Computed properties of AgCu3Co2Sn2 (Amm2)

This crystal was built from AgCu3Ni2Sn2 (Amm2; itself made from Ni3Sn by substitution) by replacing Ni by Co.

How was it computed?
Structure relaxed by PBE in the program GPAW. Also run on that structure: all-electron LDA (FLEUR). Relaxed separately: the machine-learned potential MACE-MPA-0.

Computing times, on virtual CPUs of a shared server
Method | k-points | One run
PBE (GPAW) | 9×8×8 | 6.5 min on 8 CPUs
LDA (FLEUR) | 9×8×8 | not given
MACE-MPA-0 | n/a | under 1 s on 1 CPU
One run is the wall time to compute the 8-atom cell from scratch, at fixed geometry with those k-points, plus any analysis of its bands, orbitals and charges, which differs between methods.

The density of states is a broadened average over interpolated bands, and can be 20% or more from the value at the Fermi level itself. The spins were started parallel, and another order may lie lower.

Where are the atoms?
{"space_group": "Amm2 (No. 38)", "abc_angstrom": [4.362, 5.722, 9.417], "angles": [90, 90, 90], "sites": [["Co", "4d", 0, 0.2495, 0.0885], ["Cu", "4e", 0.5, 0.2634, 0.4198], ["Cu", "2b", 0.5, 0, 0.15], ["Ag", "2a", 0, 0, 0.847], ["Sn", "2b", 0.5, 0, 0.6515], ["Sn", "2a", 0, 0, 0.3348]]}

What does the calculation predict?
Property | Method and value
Formation energy (eV/atom) | PBE gives 0.126, MACE-MPA-0 gives 0.117
Spin moment per atom (μB) | PBE gives 0.22, LDA gives 0.09
Volume per atom (Å³) | PBE gives 14.69, MACE-MPA-0 gives 14.59
Bulk modulus (GPa) | MACE-MPA-0 gives 111
Density of states at E_F (states/eV per atom) | PBE gives 0.70, LDA gives 0.75

It has no band gap in PBE, and the states at the Fermi level are mainly Co d.

What is known of its stability?
At 0 K, MACE-MPA-0 finds no imaginary vibration in a supercell of 64 atoms. In PBE it is unstable against its elements.